Computed properties of Zn2P2O7 (P21/c)

Zn2P2O7 was derived from Mg2P2O7 (P21/c) by replacing Mg by Zn.

r2SCAN: meta-GGA DFT (our DFT code), gave the structure
HSE06: hybrid DFT (our DFT code), at the r2SCAN geometry
PBEsol: plane-wave DFT (our DFT code), relaxed for itself

Computing times, on virtual CPUs of a shared AMD EPYC server
Method | k-points | One run
r2SCAN (our DFT code) | 4×3×3 | 3.7 min on 2 CPUs
PBEsol (our DFT code) | 4×3×3 | 71 s on 2 CPUs
r2SCAN+D3(BJ)-ATM (our DFT code) | 4×3×3 | 1.7 min on 2 CPUs
TASK (VASP) | 4×3×3 | not given
HSEsol (our DFT code) | 2×2×2 | 2.7 min on 2 CPUs
HSE06 (our DFT code) | 2×2×2 | 3 min on 2 CPUs
One run is the wall time to compute the 44-atom cell from scratch, at fixed geometry with those k-points, plus any analysis of its bands, orbitals and charges, which differs between methods.

The formation energy's elemental references include orthorhombic P.

Monoclinic, P21/c (No. 14), with a = 6.967 Å, b = 8.301 Å, c = 9.051 Å, β = 113.1°
O 4e (0.748, 0.322, 0.103), 4e (0.373, 0.262, 0.048), 4e (0.121, 0.258, 0.206), 4e (0.551, 0.390, 0.396), 4e (0.026, 0.902, 0.119), 4e (0.485, 0.090, 0.349), 4e (0.107, 0.607, 0.181)
Zn 4e (0.302, 0.441, 0.178), 4e (0.232, 0.069, 0.111)
P 4e (0.059, 0.765, 0.239), 4e (0.531, 0.227, 0.469)

P has 4 O at 1.50 to 1.60 Å.

Property | r2SCAN | HSE06 | PBEsol
Band gap (eV) | 4.60 | 5.97 | 3.82
Formation energy (eV/atom) | −2.183 | n/a | −2.034
Volume per atom (Å³) | 10.95 | n/a | 10.98
Mean static permittivity | 8.8 | n/a | 9.5
Bulk modulus (GPa) | n/a | n/a | 118
Harmonic-mean electron mass (m_e) | 0.434 | n/a | 0.421

In r2SCAN the gap is indirect; the valence edge is mainly O p; the conduction edge is mainly Zn s and O s.

At 0 K, r2SCAN finds no imaginary vibration at the zone centre.